HfZr3WC5 (R3m)

The starting structure is that of Zr4WC5 (R-3m), with 1/4 of the Zr replaced by Hf in one ordered arrangement.

Method
VASP relaxed the cell in PBEsol, with PBE PAW potentials (C, Zr_sv, Hf_pv, W_sv), a 520 eV cutoff, Gaussian smearing of 0.1 eV. A copy was also relaxed with the machine-learned potential PET-OMAD-S.

Computing times, on virtual CPUs of a shared server
Method | k-points | One run
PBEsol (VASP) | 11×11×11 | 3.1 min on 4 CPUs
PET-OMAD-S | n/a | under 1 s on 1 CPU
One run is the wall time to compute the 10-atom cell from scratch, at fixed geometry with those k-points, plus any analysis of its bands, orbitals and charges, which differs between methods.

The density of states is a broadened average over interpolated bands, and can be 20% or more from the value at the Fermi level itself. The formation energy's elemental references include diamond-cubic C. The k-mesh alone can make changes of about 3% in the density of states, so its trend here is hardly resolved.

Structure
The crystal is trigonal (R3m). Its primitive cell in extended XYZ format, in Å:
10
Lattice="-1.6197 2.8054 0 -3.2393 0 0 1.6197 -0.9351 13.2531" pbc="T T T"
C -1.62 0.935 10.528
C -1.62 0.935 2.757
C 0 0 0.013
C 0 0 7.786
C -3.239 1.87 5.42
Zr -3.239 1.87 1.372
Zr 0 0 11.902
Zr -3.239 1.87 9.178
Hf 0 0 4.066
W -1.62 0.935 6.615

Properties
Formation energy (eV/atom): PBEsol gives −0.763, PET-OMAD-S gives −0.773
Volume per atom (Å³): PBEsol gives 12.04, PET-OMAD-S gives 12.00
Bulk modulus (GPa): PET-OMAD-S gives 246
Density of states at E_F (states/eV per atom): PBEsol gives 0.23

It has no band gap in PBEsol, and the states at the Fermi level are mainly W d and C p.

Stability
At 0 K, PET-OMAD-S finds it unstable, with imaginary vibration in a supercell of 40 atoms (down to 67i cm⁻¹).